Relaxed structures: MgGeTi2O6

In MgGeTi2O6, every Mg atom was replaced by Zn or Cd. Each began in the structure of MgGeTi2O6, and the atoms and the lattice relaxed within its symmetry.

CdGeTi2O6 (R3), relaxed in r2SCAN:
{"group": "R3", "cell": {"a": 5.099, "c": 16.32}, "sites": [["Cd", "3a", 0, 0, 0.642], ["Ge", "3a", 0, 0, 0.3812], ["O", "9b", 0.0081, 0.6536, 0.4291], ["O", "9b", 0.0315, 0.3391, 0.8948], ["Ti", "3a", 0, 0, 0.1611], ["Ti", "3a", 0, 0, 0.8442]]}

CdGeTi2O6 (R3), held on the lattice of MgGeTi2O6, relaxed in PBE:
{"group": "R3", "cell": {"a": 5.196, "c": 14.462}, "sites": [["Cd", "3a", 0, 0, 0.365], ["Ge", "3a", 0, 0, 0.6356], ["O", "9b", 0.0131, 0.3923, 0.4244], ["O", "9b", 0.0453, 0.701, 0.909], ["Ti", "3a", 0, 0, 0.1489], ["Ti", "3a", 0, 0, 0.8503]]}

CdGeTi2O6 (R3), held on the lattice of MgGeTi2O6, relaxed in r2SCAN:
{"group": "R3", "cell": {"a": 5.159, "c": 14.261}, "sites": [["Cd", "3a", 0, 0, 0.6345], ["Ge", "3a", 0, 0, 0.3653], ["O", "9b", 0.0118, 0.633, 0.4237], ["O", "9b", 0.0599, 0.3471, 0.9094], ["Ti", "3a", 0, 0, 0.15], ["Ti", "3a", 0, 0, 0.8508]]}
